Relaxed structures: GeSb2S2Te2

Biaxial strain was applied to GeSb2S2Te2 in the (0001) plane. Positive strain is tensile. The atoms and the rest of the lattice relaxed, so that the only stress is the imposed one.

GeSb2S2Te2 (R3m), relaxed in LDA (VASP):
{"group": "R3m", "cell": {"a": 4.013, "c": 38.106}, "sites": [["Ge", "3a", 0, 0, 0.5651], ["S", "3a", 0, 0, 0.7119], ["S", "3a", 0, 0, 0.8704], ["Sb", "3a", 0, 0, 0.0024], ["Sb", "3a", 0, 0, 0.4247], ["Te", "3a", 0, 0, 0.1381], ["Te", "3a", 0, 0, 0.2874]]}

GeSb2S2Te2 (R3m), relaxed in r2SCAN+rVV10 (our DFT code):
{"group": "R3m", "cell": {"a": 4.049, "c": 39.879}, "sites": [["Ge", "3a", 0, 0, 0.4341], ["S", "3a", 0, 0, 0.127], ["S", "3a", 0, 0, 0.2885], ["Sb", "3a", 0, 0, 0.5773], ["Sb", "3a", 0, 0, 0.9973], ["Te", "3a", 0, 0, 0.7095], ["Te", "3a", 0, 0, 0.8662]]}

GeSb2S2Te2 (R3m), +1% biaxial strain in the (0001) plane, relaxed in rVV10 (our DFT code):
{"group": "R3m", "cell": {"a": 4.181, "c": 39.597}, "sites": [["Ge", "3a", 0, 0, 0.4364], ["S", "3a", 0, 0, 0.1298], ["S", "3a", 0, 0, 0.2882], ["Sb", "3a", 0, 0, 0.5753], ["Sb", "3a", 0, 0, 0.9967], ["Te", "3a", 0, 0, 0.7096], ["Te", "3a", 0, 0, 0.8639]]}

GeSb2S2Te2 (R3m), +1% biaxial strain in the (0001) plane, relaxed in LDA (VASP):
{"group": "R3m", "cell": {"a": 4.053, "c": 37.698}, "sites": [["Ge", "3a", 0, 0, 0.4352], ["S", "3a", 0, 0, 0.1298], ["S", "3a", 0, 0, 0.2881], ["Sb", "3a", 0, 0, 0.5752], ["Sb", "3a", 0, 0, 0.9975], ["Te", "3a", 0, 0, 0.7125], ["Te", "3a", 0, 0, 0.8618]]}

GeSb2S2Te2 (R3m), +2% biaxial strain in the (0001) plane, relaxed in rVV10 (our DFT code):
{"group": "R3m", "cell": {"a": 4.223, "c": 39.165}, "sites": [["Ge", "3a", 0, 0, 0.4367], ["S", "3a", 0, 0, 0.1298], ["S", "3a", 0, 0, 0.2883], ["Sb", "3a", 0, 0, 0.5751], ["Sb", "3a", 0, 0, 0.9967], ["Te", "3a", 0, 0, 0.7097], ["Te", "3a", 0, 0, 0.8637]]}

GeSb2S2Te2 (R3m), +2% biaxial strain in the (0001) plane, relaxed in LDA (VASP):
{"group": "R3m", "cell": {"a": 4.093, "c": 37.279}, "sites": [["Ge", "3a", 0, 0, 0.5646], ["S", "3a", 0, 0, 0.7119], ["S", "3a", 0, 0, 0.87], ["Sb", "3a", 0, 0, 0.0027], ["Sb", "3a", 0, 0, 0.4249], ["Te", "3a", 0, 0, 0.1384], ["Te", "3a", 0, 0, 0.2875]]}

GeSb2S2Te2 (R3m), +3% biaxial strain in the (0001) plane, relaxed in rVV10 (our DFT code):
{"group": "R3m", "cell": {"a": 4.264, "c": 38.729}, "sites": [["Ge", "3a", 0, 0, 0.5631], ["S", "3a", 0, 0, 0.7117], ["S", "3a", 0, 0, 0.8701], ["Sb", "3a", 0, 0, 0.0034], ["Sb", "3a", 0, 0, 0.425], ["Te", "3a", 0, 0, 0.1365], ["Te", "3a", 0, 0, 0.2902]]}

GeSb2S2Te2 (R3m), +3% biaxial strain in the (0001) plane, relaxed in LDA (VASP):
{"group": "R3m", "cell": {"a": 4.133, "c": 36.861}, "sites": [["Ge", "3a", 0, 0, 0.5644], ["S", "3a", 0, 0, 0.7118], ["S", "3a", 0, 0, 0.8699], ["Sb", "3a", 0, 0, 0.0028], ["Sb", "3a", 0, 0, 0.425], ["Te", "3a", 0, 0, 0.1385], ["Te", "3a", 0, 0, 0.2875]]}

GeSb2S2Te2 (R3m), +3% biaxial strain in the (0001) plane, relaxed in r2SCAN+rVV10 (our DFT code):
{"group": "R3m", "cell": {"a": 4.169, "c": 38.647}, "sites": [["Ge", "3a", 0, 0, 0.565], ["S", "3a", 0, 0, 0.7114], ["S", "3a", 0, 0, 0.8728], ["Sb", "3a", 0, 0, 0.003], ["Sb", "3a", 0, 0, 0.423], ["Te", "3a", 0, 0, 0.1342], ["Te", "3a", 0, 0, 0.2906]]}

GeSb2S2Te2 (R3m), +3% biaxial strain in the (0001) plane, other dimensions held, relaxed in rVV10 (our DFT code):
{"group": "R3m", "cell": {"a": 4.264, "c": 40.035}, "sites": [["Ge", "3a", 0, 0, 0.5632], ["S", "3a", 0, 0, 0.7117], ["S", "3a", 0, 0, 0.8713], ["Sb", "3a", 0, 0, 0.0037], ["Sb", "3a", 0, 0, 0.4238], ["Te", "3a", 0, 0, 0.1342], ["Te", "3a", 0, 0, 0.292]]}

GeSb2S2Te2 (R3m), +3% biaxial strain in the (0001) plane, other dimensions held, relaxed in LDA (VASP):
{"group": "R3m", "cell": {"a": 4.133, "c": 38.102}, "sites": [["Ge", "3a", 0, 0, 0.565], ["S", "3a", 0, 0, 0.7116], ["S", "3a", 0, 0, 0.8717], ["Sb", "3a", 0, 0, 0.003], ["Sb", "3a", 0, 0, 0.4236], ["Te", "3a", 0, 0, 0.136], ["Te", "3a", 0, 0, 0.2892]]}
